Relaxed structures: Li2HgGeO4

A uniaxial stress strained Li2HgGeO4 along [010]. Positive strain is tensile. Indices refer to the conventional cell of the ordered crystal (C2221). The atoms and the rest of the lattice relaxed, so that the only stress is the imposed one.

Li2HgGeO4 (C2221), -1.5% uniaxial strain along [010], relaxed in PBEsol (Quantum ESPRESSO):
{"group": "C222_1", "cell": {"a": 7.559, "b": 8.139, "c": 6.52}, "sites": [["Ge", "4a", 0.172, 0.5, 0.5], ["Hg", "4b", 0, 0.1825, 0.75], ["Li", "4a", 0.1826, 0.5, 0], ["Li", "4b", 0, 0.1881, 0.25], ["O", "8c", 0.0199, 0.3347, 0.474], ["O", "8c", 0.201, 0.0278, 0.2253]]}

Li2HgGeO4 (C2221), +1.5% uniaxial strain along [010], relaxed in PBEsol (Quantum ESPRESSO):
{"group": "C222_1", "cell": {"a": 7.508, "b": 8.386, "c": 6.43}, "sites": [["Ge", "4a", 0.1718, 0.5, 0.5], ["Hg", "4b", 0, 0.1812, 0.75], ["Li", "4a", 0.1832, 0.5, 0], ["Li", "4b", 0, 0.1903, 0.25], ["O", "8c", 0.02, 0.3381, 0.4761], ["O", "8c", 0.1976, 0.0262, 0.2267]]}

Li2HgGeO4 (C2221), +3% uniaxial strain along [010], relaxed in PBEsol (Quantum ESPRESSO):
{"group": "C222_1", "cell": {"a": 7.482, "b": 8.51, "c": 6.39}, "sites": [["Ge", "4a", 0.1717, 0.5, 0.5], ["Hg", "4b", 0, 0.1809, 0.75], ["Li", "4a", 0.1836, 0.5, 0], ["Li", "4b", 0, 0.1914, 0.25], ["O", "8c", 0.0202, 0.3397, 0.4772], ["O", "8c", 0.196, 0.0252, 0.2274]]}

Li2HgGeO4 (C2221), +3% uniaxial strain along [010], other dimensions held, relaxed in PBEsol (Quantum ESPRESSO):
{"group": "C222_1", "cell": {"a": 7.534, "b": 8.51, "c": 6.472}, "sites": [["Ge", "4a", 0.1726, 0.5, 0.5], ["Hg", "4b", 0, 0.182, 0.75], ["Li", "4a", 0.1828, 0.5, 0], ["Li", "4b", 0, 0.1916, 0.25], ["O", "8c", 0.0219, 0.3393, 0.4779], ["O", "8c", 0.1966, 0.0237, 0.2258]]}
